Relaxed structures: LiGaO2

A uniaxial stress strained LiGaO2 along [11-20]. Positive strain is tensile. Indices refer to the conventional cell of the ordered crystal (R-3m). On the cubic axes of the simpler crystal in which Li and Ga aren't told apart, [11-20] is of the type <110>. The atoms and the rest of the lattice relaxed, so that the only stress is the imposed one.

LiGaO2 (R-3m), relaxed in PBEsol+D3(BJ) (GPAW):
{"group": "R-3m", "cell": {"a": 2.919, "c": 14.393}, "sites": [["Ga", "3b", 0, 0, 0.5], ["Li", "3a", 0, 0, 0], ["O", "6c", 0, 0, 0.2431]]}

LiGaO2 (R-3m), -1.2% uniaxial strain along [11-20], relaxed in PBEsol (VASP):
{"group": "C2/m", "cell": {"a": 5.071, "b": 2.881, "c": 5.118, "beta": 109.68}, "sites": [["Ga", "2d", 0, 0.5, 0.5], ["Li", "2a", 0, 0, 0], ["O", "4i", 0.2432, 0, 0.7264]]}

LiGaO2 (R-3m), -1.2% uniaxial strain along [11-20], relaxed in r2SCAN (VASP):
{"group": "C2/m", "cell": {"a": 5.065, "b": 2.877, "c": 5.112, "beta": 109.69}, "sites": [["Ga", "2d", 0, 0.5, 0.5], ["Li", "2a", 0, 0, 0], ["O", "4i", 0.243, 0, 0.7255]]}

LiGaO2 (R-3m), +1.2% uniaxial strain along [11-20], relaxed in PBEsol (VASP):
{"group": "C2/m", "cell": {"a": 5.032, "b": 2.951, "c": 5.076, "beta": 108.91}, "sites": [["Ga", "2d", 0, 0.5, 0.5], ["Li", "2a", 0, 0, 0], ["O", "4i", 0.2409, 0, 0.7256]]}

LiGaO2 (R-3m), +1.2% uniaxial strain along [11-20], relaxed in r2SCAN (VASP):
{"group": "C2/m", "cell": {"a": 5.025, "b": 2.947, "c": 5.069, "beta": 108.91}, "sites": [["Ga", "2d", 0, 0.5, 0.5], ["Li", "2a", 0, 0, 0], ["O", "4i", 0.2405, 0, 0.7249]]}

LiGaO2 (R-3m), +2.4% uniaxial strain along [11-20], relaxed in PBEsol (VASP):
{"group": "C2/m", "cell": {"a": 5.013, "b": 2.986, "c": 5.057, "beta": 108.5}, "sites": [["Ga", "2d", 0, 0.5, 0.5], ["Li", "2a", 0, 0, 0], ["O", "4i", 0.2398, 0, 0.7252]]}

LiGaO2 (R-3m), +2.4% uniaxial strain along [11-20], relaxed in PBEsol+D3(BJ) (GPAW):
{"group": "C2/m", "cell": {"a": 5.023, "b": 2.989, "c": 5.051, "beta": 108.93}, "sites": [["Ga", "2d", 0, 0.5, 0.5], ["Li", "2a", 0, 0, 0], ["O", "4i", 0.2407, 0, 0.7284]]}

LiGaO2 (R-3m), +2.4% uniaxial strain along [11-20], relaxed in r2SCAN (VASP):
{"group": "C2/m", "cell": {"a": 5.008, "b": 2.982, "c": 5.05, "beta": 108.52}, "sites": [["Ga", "2d", 0, 0.5, 0.5], ["Li", "2a", 0, 0, 0], ["O", "4i", 0.2394, 0, 0.7245]]}

LiGaO2 (R-3m), +2.4% uniaxial strain along [11-20], other dimensions held, relaxed in PBEsol (VASP):
{"group": "C2/m", "cell": {"a": 5.051, "b": 2.986, "c": 5.096, "beta": 109.29}, "sites": [["Ga", "2d", 0, 0.5, 0.5], ["Li", "2a", 0, 0, 0], ["O", "4i", 0.2417, 0, 0.7242]]}

LiGaO2 (R-3m), +2.4% uniaxial strain along [11-20], other dimensions held, relaxed in r2SCAN (VASP):
{"group": "C2/m", "cell": {"a": 5.044, "b": 2.982, "c": 5.09, "beta": 109.29}, "sites": [["Ga", "2d", 0, 0.5, 0.5], ["Li", "2a", 0, 0, 0], ["O", "4i", 0.2414, 0, 0.7235]]}
